KCdSb (P63mc)

KCdSb was built from KSnSb (P63mc) by replacing Sn by Zn, then replacing Zn by Cd.

Method
PBEsol: plane-wave DFT (VASP), gave the structure
PET-OMat-S: machine-learned potential, relaxed for itself
r2SCAN+rVV10: meta-GGA DFT (VASP), at the PBEsol geometry

Computing times, on virtual CPUs of a shared server
Method | k-points | One run
PBEsol (VASP) | 6×6×2 | 58 s on 1 CPU
r2SCAN+rVV10 (VASP) | 6×6×2 | 20 min on 1 CPU
PET-OMat-S | n/a | under 1 s on 1 CPU
One run is the wall time to compute the 6-atom cell from scratch, at fixed geometry with those k-points, plus any analysis of its bands, orbitals and charges, which differs between methods.

Structure
data_KCdSb
_symmetry_space_group_name_H-M 'P63mc'
_symmetry_Int_Tables_number 186
_cell_length_a 4.795
_cell_length_b 4.795
_cell_length_c 11.56
_cell_angle_alpha 90
_cell_angle_beta 90
_cell_angle_gamma 120
loop_
_atom_site_label
_atom_site_fract_x
_atom_site_fract_y
_atom_site_fract_z
K1 0.3333 0.6667 0.0218
Cd1 0 0 0.2433
Sb1 0.6667 0.3333 0.2194

Stability
At 0 K, PBEsol finds a vibration that is very soft or unstable.

Properties
Property | Method and value
Band gap (eV) | PBEsol gives 0.00, r2SCAN+rVV10 gives 0.32
Formation energy (eV/atom) | PBEsol gives −0.284, PET-OMat-S gives −0.333
Volume per atom (Å³) | PBEsol gives 38.36, PET-OMat-S gives 40.65
Highest TO phonon at Γ (cm⁻¹) | PBEsol gives 158, PET-OMat-S gives 146

It has no band gap in PBEsol.

Experiment
A sample of this composition has been made, with a cell that fits P4/nmm (Guo et al., 2024).